Relaxed structures: Ta4WMo

In Ta4WMo, every Mo atom was replaced by Ti, V or Nb. Each began in the structure of Ta4WMo, and the atoms and the lattice relaxed within its symmetry.

Ta4WTi (P4/mmm), relaxed in PBEsol:
{"group": "P4/mmm", "cell": {"a": 3.231, "c": 9.791}, "sites": [["Ta", "2g", 0, 0, 0.3333], ["Ta", "2h", 0.5, 0.5, 0.1617], ["Ti", "1d", 0.5, 0.5, 0.5], ["W", "1a", 0, 0, 0]]}

Ta4WV (P4/mmm), relaxed in PBEsol:
{"group": "P4/mmm", "cell": {"a": 3.202, "c": 9.678}, "sites": [["Ta", "2g", 0, 0, 0.3437], ["Ta", "2h", 0.5, 0.5, 0.1639], ["V", "1d", 0.5, 0.5, 0.5], ["W", "1a", 0, 0, 0]]}

Ta4WNb (P4/mmm), relaxed in PBEsol:
{"group": "P4/mmm", "cell": {"a": 3.245, "c": 9.82}, "sites": [["Nb", "1d", 0.5, 0.5, 0.5], ["Ta", "2g", 0, 0, 0.3339], ["Ta", "2h", 0.5, 0.5, 0.1597], ["W", "1a", 0, 0, 0]]}
